Relaxed structures: ZnSiN2

In ZnSiN2, one Zn atom in 7 was replaced by Cu or Ga. All runs used one cell of 28 atoms, in which the atoms and the lattice relaxed.

Cu substituting for Zn in ZnSiN2 (R3m), 1 in 7, spin-polarized, relaxed in PBE (VASP):
{"group": "R3", "cell": {"a": 8.124, "c": 15.742}, "sites": [["Cu", "3a", 0, 0, 0.9307], ["N", "3a", 0, 0, 0.3154], ["N", "3a", 0, 0, 0.7934], ["N", "9b", 0.0465, 0.236, 0.9831], ["N", "9b", 0.0475, 0.2378, 0.4623], ["N", "9b", 0.143, 0.7147, 0.7958], ["N", "9b", 0.1433, 0.7163, 0.3158], ["Si", "3a", 0, 0, 0.4213], ["Si", "9b", 0.0477, 0.2373, 0.0888], ["Si", "9b", 0.1444, 0.7144, 0.4216], ["Zn", "9b", 0.0501, 0.2398, 0.5979], ["Zn", "9b", 0.1426, 0.7167, 0.9312]]}

Ga substituting for Zn in ZnSiN2 (R3m), 1 in 7, spin-polarized, relaxed in PBE (VASP):
{"group": "R3", "cell": {"a": 8.214, "c": 15.58}, "sites": [["Ga", "3a", 0, 0, 0.9343], ["N", "3a", 0, 0, 0.3146], ["N", "3a", 0, 0, 0.8004], ["N", "9b", 0.045, 0.2374, 0.4611], ["N", "9b", 0.0465, 0.2328, 0.9803], ["N", "9b", 0.1429, 0.7131, 0.795], ["N", "9b", 0.1435, 0.7141, 0.316], ["Si", "3a", 0, 0, 0.4216], ["Si", "9b", 0.047, 0.2372, 0.089], ["Si", "9b", 0.1417, 0.7154, 0.4228], ["Zn", "9b", 0.0464, 0.2357, 0.5978], ["Zn", "9b", 0.1422, 0.712, 0.9311]]}
